Relaxed structures: NbW2MoTe8

In NbW2MoTe8, one Te atom in 16 (next to 1 Nb and 2 W) was replaced by Sb or I. All runs used one cell of 24 atoms, in which the atoms and the lattice relaxed.

NbW2MoTe8 (Pmm2), relaxed in r2SCAN+rVV10 (VASP):
{"group": "Pmm2", "cell": {"a": 3.586, "b": 14.099, "c": 6.202}, "sites": [["Mo", "1c", 0.5, 0, 0.667], ["Nb", "1b", 0, 0.5, 0.8165], ["Te", "2g", 0, 0.1266, 0.833], ["Te", "2g", 0, 0.3756, 0.1696], ["Te", "2h", 0.5, 0.1265, 0.333], ["Te", "2h", 0.5, 0.3658, 0.6644], ["W", "1a", 0, 0, 0.1658], ["W", "1d", 0.5, 0.5, 0.3506]]}

NbW2MoTe8 (Pmm2), relaxed in LDA (SIESTA):
{"group": "Pmm2", "cell": {"a": 3.535, "b": 13.467, "c": 6.122}, "sites": [["Mo", "1c", 0.5, 0, 0.6664], ["Nb", "1b", 0, 0.5, 0.8229], ["Te", "2g", 0, 0.1337, 0.8327], ["Te", "2g", 0, 0.3676, 0.1695], ["Te", "2h", 0.5, 0.1339, 0.3331], ["Te", "2h", 0.5, 0.3603, 0.6649], ["W", "1a", 0, 0, 0.166], ["W", "1d", 0.5, 0.5, 0.3443]]}

Sb substituting for Te (next to 1 Nb and 2 W) in NbW2MoTe8 (Pmm2), 1 in 16, relaxed in r2SCAN+rVV10 (VASP):
24
Lattice="-3.5724 0.0041 -6.1981 3.5724 0.0041 -6.1981 0 -14.0677 0.0092" pbc="T T T"
Te 0 -8.848 -11.353
Sb 0 -5.107 -11.361
W 0 -0.022 -11.369
Te -1.784 -8.892 -8.282
Te 1.784 -8.892 -8.282
Te -1.787 -5.115 -8.272
Te 1.787 -5.115 -8.272
Mo -1.783 -0.029 -8.266
Mo 1.783 -0.029 -8.266
Nb 0 -6.992 -7.371
Te 0 -12.305 -7.221
Te 0 -1.816 -7.233
W 0 -0.033 -5.172
Te 0 -8.693 -5.116
Te 0 -5.313 -5.12
Te -1.784 -12.309 -4.125
Te 1.784 -12.309 -4.125
Te -1.791 -1.816 -4.138
Te 1.791 -1.816 -4.138
W -1.94 -6.998 -4.034
W 1.94 -6.998 -4.034
Te 0 -12.314 -1.028
Nb 0 -7.008 -1.05
Te 0 -1.812 -1.035

Sb substituting for Te (next to 1 Nb and 2 W) in NbW2MoTe8 (Pmm2), 1 in 16, relaxed in rev-vdW-DF2 (Quantum ESPRESSO):
24
Lattice="-3.5696 0.0036 -6.1989 3.5696 0.0036 -6.1989 0 -13.9466 0.0081" pbc="T T T"
Te 0 -8.828 -11.358
Sb 0 -5.025 -11.364
W 0 -0.014 -11.367
Te -1.785 -8.858 -8.28
Te 1.785 -8.858 -8.28
Te -1.788 -5.042 -8.271
Te 1.788 -5.042 -8.271
Mo -1.779 -0.021 -8.27
Mo 1.779 -0.021 -8.27
Nb 0 -6.941 -7.381
Te 0 -12.156 -7.224
Te 0 -1.831 -7.235
W 0 -0.025 -5.173
Te 0 -8.645 -5.118
Te 0 -5.252 -5.124
Te -1.781 -12.156 -4.126
Te 1.781 -12.156 -4.126
Te -1.79 -1.834 -4.139
Te 1.79 -1.834 -4.139
W -1.951 -6.946 -4.035
W 1.951 -6.946 -4.035
Te 0 -12.168 -1.031
Nb 0 -6.958 -1.041
Te 0 -1.823 -1.036

Sb substituting for Te (next to 1 Nb and 2 W) in NbW2MoTe8 (Pmm2), 1 in 16, relaxed in LDA (SIESTA):
24
Lattice="-3.523 0.0031 -6.1102 3.523 0.0031 -6.1102 0 -13.4968 0.0072" pbc="T T T"
Te 0 -8.6 -11.197
Sb 0 -4.82 -11.196
W 0 -0.002 -11.204
Te -1.762 -8.628 -8.158
Te 1.762 -8.628 -8.158
Te -1.763 -4.847 -8.151
Te 1.763 -4.847 -8.151
Mo -1.754 -0.009 -8.152
Mo 1.754 -0.009 -8.152
Nb 0 -6.731 -7.246
Te 0 -11.697 -7.122
Te 0 -1.819 -7.132
Te 0 -5.025 -5.051
W 0 -0.013 -5.1
Te 0 -8.447 -5.046
Te -1.758 -11.699 -4.068
Te 1.758 -11.699 -4.068
Te -1.766 -1.819 -4.081
Te 1.766 -1.819 -4.081
W -1.902 -6.734 -3.997
W 1.902 -6.734 -3.997
Te 0 -11.712 -1.019
Nb 0 -6.747 -1.025
Te 0 -1.807 -1.022

I substituting for Te (next to 1 Nb and 2 W) in NbW2MoTe8 (Pmm2), 1 in 16, relaxed in r2SCAN+rVV10 (VASP):
24
Lattice="-3.5829 -0.0004 -6.1962 3.5829 -0.0004 -6.1962 0 -14.1581 -0.001" pbc="T T T"
W 0 -14.145 -11.368
Te 0 -8.832 -11.334
I 0 -5.333 -11.33
Mo -1.792 -14.148 -8.261
Mo 1.792 -14.148 -8.261
Te -1.792 -8.968 -8.283
Te 1.792 -8.968 -8.283
Te -1.785 -5.215 -8.274
Te 1.785 -5.215 -8.274
Nb 0 -7.096 -7.266
Te 0 -12.362 -7.234
Te 0 -1.777 -7.233
W 0 -14.147 -5.172
Te 0 -8.9 -5.142
Te 0 -5.284 -5.149
Te -1.791 -12.363 -4.135
Te 1.791 -12.363 -4.135
W -1.727 -7.094 -4.055
W 1.727 -7.094 -4.055
Te -1.792 -1.772 -4.134
Te 1.792 -1.772 -4.134
Nb 0 -7.094 -1.139
Te 0 -12.359 -1.038
Te 0 -1.775 -1.035

I substituting for Te (next to 1 Nb and 2 W) in NbW2MoTe8 (Pmm2), 1 in 16, relaxed in rev-vdW-DF2 (Quantum ESPRESSO):
24
Lattice="-3.5839 0 -6.1984 3.5839 0 -6.1984 0 -14.0368 0.0001" pbc="T T T"
W 0 -14.017 -11.37
Te 0 -8.796 -11.342
I 0 -5.268 -11.336
Mo -1.792 -14.022 -8.264
Mo 1.792 -14.022 -8.264
Te -1.792 -8.925 -8.281
Te 1.792 -8.925 -8.281
Te -1.785 -5.14 -8.274
Te 1.785 -5.14 -8.274
Nb 0 -7.039 -7.263
Te 0 -12.216 -7.238
Te 0 -1.793 -7.236
W 0 -14.021 -5.171
Te 0 -5.203 -5.152
Te 0 -8.864 -5.146
Te -1.792 -12.214 -4.133
Te 1.792 -12.214 -4.133
W -1.732 -7.037 -4.062
W 1.732 -7.037 -4.062
Te -1.792 -1.79 -4.134
Te 1.792 -1.79 -4.134
Nb 0 -7.037 -1.133
Te 0 -12.213 -1.039
Te 0 -1.791 -1.037

I substituting for Te (next to 1 Nb and 2 W) in NbW2MoTe8 (Pmm2), 1 in 16, relaxed in LDA (SIESTA):
24
Lattice="-3.5292 -0.0003 -6.1092 3.5292 -0.0003 -6.1092 0 -13.6028 -0.0008" pbc="T T T"
W 0 -13.585 -11.208
Te 0 -8.577 -11.176
I 0 -5.059 -11.171
Te -1.765 -8.697 -8.16
Te 1.765 -8.697 -8.16
Te -1.76 -4.931 -8.155
Te 1.76 -4.931 -8.155
Mo -1.765 -13.589 -8.146
Mo 1.765 -13.589 -8.146
Nb 0 -6.82 -7.153
Te 0 -11.786 -7.134
Te 0 -1.792 -7.132
W 0 -13.588 -5.098
Te 0 -8.649 -5.08
Te 0 -4.98 -5.084
Te -1.765 -11.783 -4.075
Te 1.765 -11.783 -4.075
Te -1.765 -1.789 -4.074
Te 1.765 -1.789 -4.074
W -1.697 -6.82 -4.012
W 1.697 -6.82 -4.012
Nb 0 -6.819 -1.105
Te 0 -11.781 -1.025
Te 0 -1.791 -1.023
